Relaxed structures: SbGaSe2Te

Biaxial strain was applied to SbGaSe2Te in the (100) plane. Positive strain is tensile. Indices refer to the conventional cell of the ordered crystal (Cm). The atoms and the rest of the lattice relaxed, so that the only stress is the imposed one.

SbGaSe2Te (Cm), unstable to distortion according to a learned potential, relaxed in PBE+D3(BJ) (VASP):
{"group": "Cm", "cell": {"a": 18.889, "b": 3.933, "c": 6.914, "beta": 96.38}, "sites": [["Ga", "2a", 0.0887, 0, 0.6992], ["Ga", "2a", 0.4024, 0.5, 0.3034], ["Sb", "2a", 0.0871, 0.5, 0.1962], ["Sb", "2a", 0.3972, 0, 0.7979], ["Se", "2a", 0.1595, 0.5, 0.8648], ["Se", "2a", 0.1651, 0, 0.4079], ["Se", "2a", 0.4938, 0, 0.494], ["Se", "2a", 0.495, 0.5, 0.9954], ["Te", "2a", 0.307, 0.5, 0.5877], ["Te", "2a", 0.3168, 0, 0.1244]]}

SbGaSe2Te (Cm), -0.5% biaxial strain in the (100) plane, relaxed in PBE+D3(BJ) (VASP):
{"group": "Cm", "cell": {"a": 18.997, "b": 3.914, "c": 6.879, "beta": 96.36}, "sites": [["Ga", "2a", 0.0882, 0, 0.6982], ["Ga", "2a", 0.4029, 0.5, 0.303], ["Sb", "2a", 0.0872, 0.5, 0.1959], ["Sb", "2a", 0.3971, 0, 0.7979], ["Se", "2a", 0.1592, 0.5, 0.8648], ["Se", "2a", 0.1652, 0, 0.4075], ["Se", "2a", 0.4941, 0, 0.4952], ["Se", "2a", 0.4948, 0.5, 0.9958], ["Te", "2a", 0.307, 0.5, 0.5875], ["Te", "2a", 0.317, 0, 0.1252]]}

SbGaSe2Te (Cm), -1% biaxial strain in the (100) plane, relaxed in PBE+D3(BJ) (VASP):
{"group": "Cm", "cell": {"a": 19.105, "b": 3.894, "c": 6.844, "beta": 96.35}, "sites": [["Ga", "2a", 0.0877, 0, 0.6974], ["Ga", "2a", 0.4037, 0.5, 0.3029], ["Sb", "2a", 0.0871, 0.5, 0.1955], ["Sb", "2a", 0.3968, 0, 0.7978], ["Se", "2a", 0.159, 0.5, 0.8649], ["Se", "2a", 0.1652, 0, 0.4071], ["Se", "2a", 0.4943, 0, 0.4964], ["Se", "2a", 0.4946, 0.5, 0.9958], ["Te", "2a", 0.307, 0.5, 0.587], ["Te", "2a", 0.3173, 0, 0.1263]]}

SbGaSe2Te (Cm), -1.5% biaxial strain in the (100) plane, relaxed in PBE+D3(BJ) (VASP):
{"group": "Cm", "cell": {"a": 19.215, "b": 3.874, "c": 6.81, "beta": 96.37}, "sites": [["Ga", "2a", 0.0872, 0, 0.6964], ["Ga", "2a", 0.4043, 0.5, 0.303], ["Sb", "2a", 0.0871, 0.5, 0.1951], ["Sb", "2a", 0.3966, 0, 0.7978], ["Se", "2a", 0.1587, 0.5, 0.865], ["Se", "2a", 0.1653, 0, 0.4067], ["Se", "2a", 0.4945, 0.5, 0.9957], ["Se", "2a", 0.4945, 0, 0.4973], ["Te", "2a", 0.3068, 0.5, 0.5868], ["Te", "2a", 0.3177, 0, 0.1272]]}

SbGaSe2Te (Cm), -1.5% biaxial strain in the (100) plane, other dimensions held, relaxed in PBE+D3(BJ) (VASP):
{"group": "Cm", "cell": {"a": 18.885, "b": 3.874, "c": 6.81, "beta": 96.29}, "sites": [["Ga", "2a", 0.0879, 0, 0.6969], ["Ga", "2a", 0.403, 0.5, 0.3021], ["Sb", "2a", 0.088, 0.5, 0.1952], ["Sb", "2a", 0.3962, 0, 0.7979], ["Se", "2a", 0.1607, 0.5, 0.8654], ["Se", "2a", 0.1671, 0, 0.4068], ["Se", "2a", 0.4946, 0.5, 0.9965], ["Se", "2a", 0.4946, 0, 0.4972], ["Te", "2a", 0.3053, 0.5, 0.587], ["Te", "2a", 0.3153, 0, 0.1259]]}
